Mn7As4 (P-6m2)

Mn7As4 was derived from Mn7P4 (P-6m2) by replacing P by As.

How was it computed?
Structure relaxed by r2SCAN in the program VASP. Relaxed separately: PBEsol (VASP) and the machine-learned potential PET-OMat-S.

Computing times, on virtual CPUs of a shared AMD EPYC server
Method | k-points | One run
r2SCAN (VASP) | 5×5×10 | not given
r2SCAN (GPAW) | 5×5×10 | 6.4 min on 8 CPUs
PBEsol (VASP) | 5×5×10 | not given
PET-OMat-S | n/a | under 1 s on 1 CPU
PBEsol+DMFT (w2dynamics) | 10×6×6 | not given
One run is the wall time to compute the 11-atom cell from scratch, at fixed geometry with those k-points, plus any analysis of its bands, orbitals and charges, which differs between methods. DMFT's k-points and times are for primitive cells, which can have fewer atoms, and one run covers its bands and all the iterations of its loop.

r2SCAN tends to overstate a metal's moments. The formation energy's elemental references include antiferromagnetic fcc Mn. The density of states is a broadened average over interpolated bands, and can be 20% or more from the value at the Fermi level itself. The spins were started parallel, and another order may lie lower.

Where are the atoms?
{"space_group": "P-6m2 (No. 187)", "abc_angstrom": [7.28, 7.28, 3.566], "angles": [90, 90, 120], "sites": [["As", "1a", 0, 0, 0], ["As", "3k", 0.0104, 0.5052, 0.5], ["Mn", "1e", 0.6667, 0.3333, 0], ["Mn", "3j", 0.2018, 0.4036, 0], ["Mn", "3k", 0.2577, 0.1289, 0.5]]}

What is known of its stability?
At 0 K, PET-OMat-S finds no imaginary vibration in a supercell of 44 atoms.

What does the calculation predict?
Property | r2SCAN | PBEsol | PET-OMat-S
Formation energy (eV/atom) | −0.275 | −0.170 | −0.182
Spin moment per atom (μB) | 2.01 | 1.45 | n/a
Volume per atom (Å³) | 14.88 | 13.25 | 14.01
Bulk modulus (GPa) | n/a | n/a | 107
Density of states within 0.4 eV of E_F (states/eV per atom) | 0.56 | 0.77 | n/a

It has no band gap in r2SCAN, and the states at the Fermi level are mainly Mn d. OFR2 in the program VASP has no result, as it failed a test of convergence. Dynamical mean-field theory (PBEsol+DMFT in w2dynamics; U = 6 eV and J = 0.76 eV on Mn d; a static U of 2 eV on As p) describes the paramagnet at 600 K. Such results depend on U and J, and some true Mott insulators stay metals. The paramagnet is a bad metal, in which d electrons of Mn scatter too strongly to form quasiparticles, so it has no mass enhancement. It has unscreened d moments of up to 3.9 μB.